Relaxed structures: Fe6SnAs

Biaxial strain was applied to Fe6SnAs in the (0001) plane. Positive strain is tensile. Indices refer to the conventional cell of the ordered crystal (P-6m2). The atoms and the rest of the lattice relaxed, so that the only stress is the imposed one.

Fe6SnAs (P-6m2), spin-polarized, relaxed in PBE (VASP):
{"group": "P-6m2", "cell": {"a": 5.346, "c": 4.288}, "sites": [["As", "1b", 0, 0, 0.5], ["Fe", "3j", 0.3485, 0.1742, 0], ["Fe", "3k", 0.514, 0.028, 0.5], ["Sn", "1c", "1/3", "2/3", 0]]}

Fe6SnAs (P-6m2), -1% biaxial strain in the (0001) plane, spin-polarized, relaxed in PBE (VASP):
{"group": "P-6m2", "cell": {"a": 5.293, "c": 4.321}, "sites": [["As", "1b", 0, 0, 0.5], ["Fe", "3j", 0.3474, 0.1737, 0], ["Fe", "3k", 0.5127, 0.0254, 0.5], ["Sn", "1c", "1/3", "2/3", 0]]}

Fe6SnAs (P-6m2), -2% biaxial strain in the (0001) plane, spin-polarized, relaxed in PBE (VASP):
{"group": "P-6m2", "cell": {"a": 5.239, "c": 4.354}, "sites": [["As", "1b", 0, 0, 0.5], ["Fe", "3j", 0.3461, 0.1731, 0], ["Fe", "3k", 0.5114, 0.0229, 0.5], ["Sn", "1c", "1/3", "2/3", 0]]}

Fe6SnAs (P-6m2), -3% biaxial strain in the (0001) plane, spin-polarized, relaxed in PBE (VASP):
{"group": "P-6m2", "cell": {"a": 5.186, "c": 4.386}, "sites": [["As", "1b", 0, 0, 0.5], ["Fe", "3j", 0.3446, 0.1723, 0], ["Fe", "3k", 0.5102, 0.0204, 0.5], ["Sn", "1c", "1/3", "2/3", 0]]}

Fe6SnAs (P-6m2), -3% biaxial strain in the (0001) plane, other dimensions held, spin-polarized, relaxed in PBE (VASP):
{"group": "P-6m2", "cell": {"a": 5.186, "c": 4.288}, "sites": [["As", "1b", 0, 0, 0.5], ["Fe", "3j", 0.343, 0.1715, 0], ["Fe", "3k", 0.5106, 0.0213, 0.5], ["Sn", "1c", "1/3", "2/3", 0]]}
